Hexagonal ScPdGa from first principles

This crystal was derived from ZrAuGa (P-6m2) by replacing Zr by Sc, then replacing Au by Pd.

How was it computed?
Structure relaxed by r2SCAN in the program VASP. Also run on that structure: the hybrid HSE06 (VASP). Relaxed separately: PBEsol (VASP) and the machine-learned potential PET-MAD-S 1.6.

Computing times, on virtual CPUs of a shared AMD EPYC server
Method | k-points | One run
r2SCAN (VASP) | 10×10×6 | not given
r2SCAN (GPAW) | 10×10×6 | 4.6 min on 8 CPUs
PBEsol (VASP) | 10×10×6 | not given
MS0 (VASP) | 10×10×6 | not given
HSE06 (VASP) | 8×8×6 | not given
HSEsol (VASP) | 8×8×6 | not given
PET-MAD-S 1.6 | n/a | under 1 s on 1 CPU
One run is the wall time to compute the 6-atom cell from scratch, at fixed geometry with those k-points, plus any analysis of its bands, orbitals and charges, which differs between methods. HSE06 (VASP) takes its exact exchange from every second k-point along each axis. HSEsol (VASP) takes its exact exchange from every second k-point along each axis.

HSE06 tends to make a metal's bands too wide and its moments too large, so a GGA is often nearer to measurement. The density of states is a broadened average over interpolated bands, and can be 20% or more from the value at the Fermi level itself.

Where are the atoms?
The crystal is hexagonal (P-6m2). Its 6-atom cell in POSCAR format:
ScPdGa
1.0
4.3704 0 0
-2.1852 3.7849 0
0 0 6.3182
Ga Sc Pd
2 2 2
Direct
0.6667 0.3333 0.25
0.6667 0.3333 0.75
0 0 0
0 0 0.5
0.3333 0.6667 0.25
0.3333 0.6667 0.75

What does the calculation predict?
Property | Method and value
Formation energy (eV/atom) | r2SCAN gives −0.861, PBEsol gives −0.834, PET-MAD-S 1.6 gives −0.858
Volume per atom (Å³) | r2SCAN gives 17.42, PBEsol gives 16.91, PET-MAD-S 1.6 gives 17.28
Bulk modulus (GPa) | PET-MAD-S 1.6 gives 102
Density of states within 0.4 eV of E_F (states/eV per atom) | r2SCAN gives 0.56, HSE06 gives 0.41, PBEsol gives 0.63

It has no band gap in r2SCAN, and the states at the Fermi level are mainly Sc d and Pd d. It has none in HSE06 or HSEsol either.

What has been measured?
A sample of this composition has been made, with a cell that fits Pnma (quoted by Heletta et al., 2019).

What is known of its stability?
At 0 K, PET-MAD-S 1.6 finds it unstable, with imaginary vibration in a supercell of 48 atoms (down to 56i cm⁻¹).